Computed properties of Mg4Ni3 (C2/m)

The starting structure is that of Ni3Sn4 (C2/m), with Sn replaced by Mg.

Method
Structure relaxed by PBEsol in the program VASP. Relaxed separately: the machine-learned potential MACE-MPA-0.

Computing times, on virtual CPUs of a shared server
Method | k-points | One run
PBEsol (VASP) | 9×9×7 | 4.1 min on 2 CPUs
MACE-MPA-0 | n/a | under 1 s on 1 CPU
One run is the wall time to compute the 7-atom cell from scratch, at fixed geometry with those k-points, plus any analysis of its bands, orbitals and charges, which differs between methods.

The density of states is a broadened average over interpolated bands, and can be 20% or more from the value at the Fermi level itself. The properties listed below are for a state with no moment on Ni.

Properties
Method | Formation energy (eV/atom) | Volume per atom (Å³) | Bulk modulus (GPa) | Density of states at E_F (states/eV per atom)
PBEsol | −0.034 | 15.85 | n/a | 0.62
MACE-MPA-0 | −0.058 | 16.34 | 68 | n/a

It has no band gap in PBEsol, and the states at the Fermi level are mainly Ni d. The force field EAM has no result, as it relaxes the parent to another structure.

Stability
At 0 K, MACE-MPA-0 finds it unstable, with imaginary vibration in a supercell of 56 atoms (down to 44i cm⁻¹).

Structure
data_Mg4Ni3
_symmetry_space_group_name_H-M 'C2/m'
_symmetry_Int_Tables_number 12
_cell_length_a 9.852
_cell_length_b 4.209
_cell_length_c 5.884
_cell_angle_alpha 90
_cell_angle_beta 114.6
_cell_angle_gamma 90
loop_
_atom_site_label
_atom_site_fract_x
_atom_site_fract_y
_atom_site_fract_z
Mg1 0.5273 0 0.2735
Mg2 0.1983 0 0.7998
Ni1 0 0 0
Ni2 0.216 0 0.3659